Relaxed structures: Pd2Si

Films of Pd2Si with (10-10) faces were cut to different thicknesses. Each has the bulk's composition, and bare surfaces. The in-plane lattice was held at the bulk's, and all atoms relaxed.

The (10-10) surface of Pd2Si (P-62m), 5.6 Å film, relaxed in PBEsol:
9
Lattice="3.4322 0 0 0 6.4799 0 0 0 17.416" pbc="T T F"
Pd 1.716 4.816 6.629
Si 0 6.433 6.927
Pd 0 2.319 7.169
Pd 1.716 0.643 8.708
Si 1.716 3.101 8.708
Pd 0 4.76 8.708
Pd 0 2.319 10.247
Si 0 6.433 10.489
Pd 1.716 4.816 10.787
